Relaxed structures: MgAl

The crystal structure of MgAl was changed from CuPt type to CsCl type or P-6m2. The composition was held, and the atoms and the lattice relaxed within each structure's symmetry.

MgAl (Pm-3m), unstable to distortion according to a learned potential, relaxed in PBE (VASP):
{"group": "Pm-3m", "cell": {"a": 3.386}, "sites": [["Al", "1b", 0.5, 0.5, 0.5], ["Mg", "1a", 0, 0, 0]]}

MgAl (P-6m2), relaxed in PBE (VASP):
{"group": "P-6m2", "cell": {"a": 3.023, "c": 4.905}, "sites": [["Al", "1c", "1/3", "2/3", 0], ["Mg", "1b", 0, 0, 0.5]]}
